Computed properties of La3YAg4Te8 (P1)

La3YAg4Te8 was derived from YAgSe2 (P212121) by replacing Se by Te, then replacing 75% of the Y by La in an ordered pattern.

Method
The DFT code relaxed the cell in HSE06, with the DFT code's soft PAW datasets, plane waves to 420 eV, Gaussian smearing of 0.02 eV, and energies, forces and stresses corrected to twice the k-points along each axis by r2SCAN's change. A copy was also relaxed with r2SCAN.

Computing times, on virtual CPUs of a shared AMD EPYC server
Method | k-points | One run
HSE06 | 4×2×1 | 2.3 min on 2 CPUs
r2SCAN | 6×4×2 | 2.9 min on 2 CPUs
HISS | 4×2×1 | 3.1 min on 2 CPUs
One run is the wall time to compute the 16-atom cell from scratch, at fixed geometry with those k-points, plus any analysis of its bands, orbitals and charges, which differs between methods. Semilocal runs correct the energies, forces and stresses of HSE06 and HISS for a coarse k-mesh, and a single run's time leaves them out.

Spin-orbit coupling is left out of the properties listed below, though the crystal holds Te. The HSE06 k-mesh is coarse, which can put its gap about 0.05 eV off.

Structure
The crystal is triclinic (P1). Its primitive cell in extended XYZ format, in Å:
16
Lattice="4.7904 0.0105 0.0078 0.0156 7.229 -0.0025 0.0241 -0.0052 14.9632" pbc="T T T"
Te 1.126 4.317 10.871
Te 1.312 2.84 3.276
Te 3.499 6.6 4.046
Te 3.716 0.698 11.626
Te 1.13 0.129 7.793
Te 1.34 7.142 0.44
Te 3.521 3.492 7.102
Te 3.69 3.71 14.721
La 1.082 5.038 5.565
La 1.346 2.182 13.186
La 3.49 5.804 9.307
Y 3.737 1.437 1.83
Ag 0.042 1.461 5.445
Ag 2.378 5.796 12.999
Ag 2.409 2.151 9.501
Ag 0.034 5.067 2.032

Stability
At 0 K, HSE06 finds no imaginary vibration at the zone centre. Its HSE06 energy of mixing from YAgTe2 and LaAgTe2 in the P212121 structure is +3 meV/atom.

Properties
Property | Method and value
Band gap (eV) | HSE06 gives 1.52, r2SCAN gives 1.24
Formation energy (eV/atom) | HSE06 gives −1.182, r2SCAN gives −1.154
Volume per atom (Å³) | HSE06 gives 32.39, r2SCAN gives 32.41

In HSE06 the gap is direct. PBEsol in a DFT program disagrees on the band gap, giving 0.79 eV.